Relaxed structures: CrPt6Sb

In CrPt6Sb, every Sb atom was replaced by P or Bi. Each began in the structure of CrPt6Sb, and the atoms and the lattice relaxed within its symmetry.

CrPt6P (P4/mmm), spin-polarized, unstable to distortion according to a learned potential, relaxed in r2SCAN (VASP):
{"group": "P4/mmm", "cell": {"a": 3.892, "c": 7.904}, "sites": [["Cr", "1a", 0, 0, 0], ["P", "1b", 0, 0, 0.5], ["Pt", "1c", 0.5, 0.5, 0], ["Pt", "1d", 0.5, 0.5, 0.5], ["Pt", "4i", 0, 0.5, 0.2501]]}

CrPt6Bi (P4/mmm), spin-polarized, relaxed in r2SCAN (VASP):
{"group": "P4/mmm", "cell": {"a": 3.99, "c": 8.205}, "sites": [["Bi", "1b", 0, 0, 0.5], ["Cr", "1a", 0, 0, 0], ["Pt", "1c", 0.5, 0.5, 0], ["Pt", "1d", 0.5, 0.5, 0.5], ["Pt", "4i", 0, 0.5, 0.2321]]}
